Hf3ZrN4 (P-6m2)

The starting structure is that of HfN (P6_3/mmc), with 1/4 of the Hf replaced by Zr in one ordered arrangement.

How was it computed?
We optimised the atoms and lattice with plane-wave PBEsol, keeping the symmetry. For comparison we relaxed it with the machine-learned potential PET-OMAD-S.

Computing times, on virtual CPUs of a shared Intel Xeon (Granite Rapids) server
Method | k-points | One run
PBEsol | 13×13×3 | 64 s on 1 CPU
r2SCAN | 13×13×3 | 45 s on 1 CPU
PET-OMAD-S | n/a | under 1 s on 1 CPU
One run is the wall time to compute the 8-atom cell from scratch, at fixed geometry with those k-points, plus any analysis of its bands, orbitals and charges, which differs between methods.

The resistivity is only the part that phonons cause in a perfect, ordered crystal, by the Boltzmann equation with harmonic phonons and no thermal expansion. In tests, half of 39 compounds measured 1.2 to 2 times PBEsol's, in part from their defects. A third measured more, carbides often several times as much, and a few somewhat less. Spin-orbit coupling is left out, and can matter with Hf: in tests with Ta, W, Re, Ir and Pt, leaving it out put the resistivity 4 to 36% low. The mean over directions is the inverse of the mean conductivity, and is near a polycrystal's value.

What does the calculation predict?
Formation energy (eV/atom): PBEsol gives −1.862, PET-OMAD-S gives −1.917
Volume per atom (Å³): PBEsol gives 11.51, PET-OMAD-S gives 11.44
Resistivity from phonons at 300 K (mean over directions), in μΩ cm: PBEsol gives 14.3
Bulk modulus (GPa): PBEsol gives 276, PET-OMAD-S gives 241

It has no band gap in PBEsol, and the states at the Fermi level are mainly Hf d and Zr d.

What is known of its stability?
At 0 K, PBEsol finds no imaginary vibration in a supercell of 144 atoms.

Where are the atoms?
data_Hf3ZrN4
_symmetry_space_group_name_H-M 'P-6m2'
_symmetry_Int_Tables_number 187
_cell_length_a 3.136
_cell_length_b 3.136
_cell_length_c 10.812
_cell_angle_alpha 90
_cell_angle_beta 90
_cell_angle_gamma 120
loop_
_atom_site_label
_atom_site_fract_x
_atom_site_fract_y
_atom_site_fract_z
N1 0.6667 0.3333 0.1244
N2 0.6667 0.3333 0.3728
Zr1 0 0 0.5
Hf1 0.3333 0.6667 0.2494
Hf2 0 0 0